Trigonal YSnPBr from first principles

This crystal was modelled from LuSnPBr (R3m; itself made from LuS by substitution) by replacing Lu by Y.

Method
rVV10: plane-wave DFT, gave the structure

Computing times, on virtual CPUs of a shared Intel Xeon (Granite Rapids) server
Method | k-points | One run
rVV10 | 10×10×10 | 82 s on 1 CPU
r2SCAN+rVV10 | 10×10×10 | 95 s on 1 CPU
One run is the wall time to compute the 4-atom cell from scratch, at fixed geometry with those k-points, plus any analysis of its bands, orbitals and charges, which differs between methods.

A machine-learned potential finds that this structure, once disturbed, distorts and gains at least 27 meV per atom. The density of states is a broadened average over interpolated bands, and can be 20% or more from the value at the Fermi level itself. The formation energy's elemental references include the Br2 molecule and orthorhombic P. The Fermi velocity is from interpolated bands, which at times puts it 10 to 20% too low. The geometry comes from the rVV10 functional, which tends to make lattice constants too large, by up to about 3%.

Structure
Trigonal, R3m (No. 160, hexagonal axes), with a = 4.170 Å, c = 23.014 Å
P 3a (0, 0, 0.2458)
Br 3a (0, 0, 0.7702)
Sn 3a (0, 0, 0.9698)
Y 3a (0, 0, 0.5143)

Properties
Formation energy (eV/atom): rVV10 gives −1.010
Volume per atom (Å³): rVV10 gives 28.88
Density of states at E_F (states/eV per atom): rVV10 gives 0.72
Mean Fermi velocity (10⁵ m/s): rVV10 gives 2.9

It has no band gap in rVV10.